Relaxed structures: LiCl

Hydrostatic pressure was applied to LiCl. The atoms and the lattice relaxed at each pressure.

LiCl (Fm-3m), at 3 GPa, relaxed in r2SCAN (VASP):
{"group": "Fm-3m", "cell": {"a": 4.973}, "sites": [["Cl", "4b", 0, 0, 0.5], ["Li", "4a", 0, 0, 0]]}

LiCl (Fm-3m), at 3 GPa, relaxed in LDA (ABINIT):
{"group": "Fm-3m", "cell": {"a": 4.86}, "sites": [["Cl", "4b", 0, 0, 0.5], ["Li", "4a", 0, 0, 0]]}

LiCl (Fm-3m), at 6 GPa, relaxed in r2SCAN (VASP):
{"group": "Fm-3m", "cell": {"a": 4.883}, "sites": [["Cl", "4b", 0, 0, 0.5], ["Li", "4a", 0, 0, 0]]}

LiCl (Fm-3m), at 6 GPa, relaxed in LDA (ABINIT):
{"group": "Fm-3m", "cell": {"a": 4.779}, "sites": [["Cl", "4b", 0, 0, 0.5], ["Li", "4a", 0, 0, 0]]}

LiCl (Fm-3m), at 12 GPa, relaxed in r2SCAN (VASP):
{"group": "Fm-3m", "cell": {"a": 4.75}, "sites": [["Cl", "4b", 0, 0, 0.5], ["Li", "4a", 0, 0, 0]]}

LiCl (Fm-3m), at 12 GPa, relaxed in LDA (ABINIT):
{"group": "Fm-3m", "cell": {"a": 4.655}, "sites": [["Cl", "4b", 0, 0, 0.5], ["Li", "4a", 0, 0, 0]]}
